Relaxed structures: WSTe

A uniaxial stress strained WSTe along [100]. Positive strain is tensile. Indices refer to the conventional cell of the ordered crystal (Cm). The atoms and the rest of the lattice relaxed, so that the only stress is the imposed one.

WSTe (Cm), -0.8% uniaxial strain along [100], relaxed in PBE+D3(BJ):
{"group": "Cm", "cell": {"a": 13.463, "b": 3.337, "c": 10.262, "beta": 123.66}, "sites": [["S", "2a", 0.0133, 0, 0.2448], ["S", "2a", 0.2279, 0, 0.2089], ["S", "2a", 0.3768, 0.5, 0.5296], ["Te", "2a", 0.0717, 0.5, 0.8563], ["Te", "2a", 0.1411, 0.5, 0.5688], ["Te", "2a", 0.3313, 0, 0.9253], ["W", "2a", 0.0158, 0, 0.0137], ["W", "2a", 0.1685, 0.5, 0.3266], ["W", "2a", 0.3286, 0, 0.6574]]}

WSTe (Cm), -1.6% uniaxial strain along [100], relaxed in PBE+D3(BJ):
{"group": "Cm", "cell": {"a": 13.354, "b": 3.339, "c": 10.242, "beta": 123.42}, "sites": [["S", "2a", 0.1225, 0, 0.4702], ["S", "2a", 0.2708, 0.5, 0.7908], ["S", "2a", 0.4875, 0.5, 0.7553], ["Te", "2a", 0.1693, 0.5, 0.0747], ["Te", "2a", 0.3603, 0, 0.4318], ["Te", "2a", 0.4276, 0, 0.1437], ["W", "2a", 0.1718, 0.5, 0.3428], ["W", "2a", 0.3315, 0, 0.6735], ["W", "2a", 0.4838, 0.5, 0.986]]}

WSTe (Cm), -2.4% uniaxial strain along [100], relaxed in PBE+D3(BJ):
{"group": "Cm", "cell": {"a": 13.245, "b": 3.342, "c": 10.222, "beta": 123.17}, "sites": [["S", "2a", 0.0116, 0, 0.2447], ["S", "2a", 0.2305, 0, 0.2096], ["S", "2a", 0.3783, 0.5, 0.53], ["Te", "2a", 0.0731, 0.5, 0.8564], ["Te", "2a", 0.1383, 0.5, 0.5676], ["Te", "2a", 0.3301, 0, 0.9254], ["W", "2a", 0.0166, 0, 0.0144], ["W", "2a", 0.1686, 0.5, 0.3264], ["W", "2a", 0.3279, 0, 0.6569]]}

WSTe (Cm), -2.4% uniaxial strain along [100], other dimensions held, relaxed in PBE+D3(BJ):
{"group": "Cm", "cell": {"a": 13.245, "b": 3.335, "c": 10.205, "beta": 123.26}, "sites": [["S", "2a", 0.1215, 0, 0.4699], ["S", "2a", 0.2694, 0.5, 0.7906], ["S", "2a", 0.4885, 0.5, 0.7553], ["Te", "2a", 0.1701, 0.5, 0.0744], ["Te", "2a", 0.3619, 0, 0.4324], ["Te", "2a", 0.4267, 0, 0.1437], ["W", "2a", 0.1721, 0.5, 0.3429], ["W", "2a", 0.3314, 0, 0.6736], ["W", "2a", 0.4836, 0.5, 0.9858]]}
